Relaxed structures: ZrVN2

In ZrVN2, every Zr atom was replaced by Mo or Hf. Each began in the structure of ZrVN2, and the atoms and the lattice relaxed within its symmetry.

MoVN2 (P4/mmm), held on the lattice of ZrVN2, spin-polarized, relaxed in PBEsol (VASP):
{"group": "P4/mmm", "cell": {"a": 3.085, "c": 4.356}, "sites": [["Mo", "1b", 0, 0, 0.5], ["N", "1a", 0, 0, 0], ["N", "1d", 0.5, 0.5, 0.5], ["V", "1c", 0.5, 0.5, 0]]}
